Relaxed structures: CdTe

One point defect at a time was put into CdTe: Te-on-Cd antisite; Te vacancy; Cd interstitial. The perfect cell has 32 atoms. Its lattice was held, and the atoms relaxed.

A neutral Te vacancy in CdTe (F-43m), 32-atom cell, relaxed in PBEsol (VASP):
{"group": "Fmm2", "cell": {"a": 18.365, "b": 18.365, "c": 12.986}, "sites": [["Cd", "8c", 0, 0.0766, 0.1133], ["Cd", "8c", 0, 0.1307, 0.6172], ["Cd", "8d", 0.1273, 0, 0.3766], ["Cd", "8d", 0.1496, 0, 0.8506], ["Cd", "16e", 0.1185, 0.2472, 0.3807], ["Cd", "16e", 0.2453, 0.1299, 0.1295], ["Te", "4a", 0, 0, 0.5008], ["Te", "8b", 0.25, 0.25, 0.496], ["Te", "8c", 0, 0.2321, 0.0137], ["Te", "8d", 0.2497, 0, 0.0089], ["Te", "16e", 0.1191, 0.1242, 0.2502], ["Te", "16e", 0.1244, 0.1291, 0.7477]]}

A neutral Cd interstitial in CdTe (F-43m), 32-atom cell, relaxed in PBEsol (VASP):
{"group": "I-43m", "cell": {"a": 12.986}, "sites": [["Cd", "2a", 0, 0, 0], ["Cd", "8c", 0.1287, 0.1287, 0.1287], ["Cd", "24g", 0.1218, 0.3746, 0.3746], ["Te", "8c", 0.2479, 0.2479, 0.7521], ["Te", "12d", 0, 0.25, 0.5], ["Te", "12e", 0, 0, 0.2568]]}
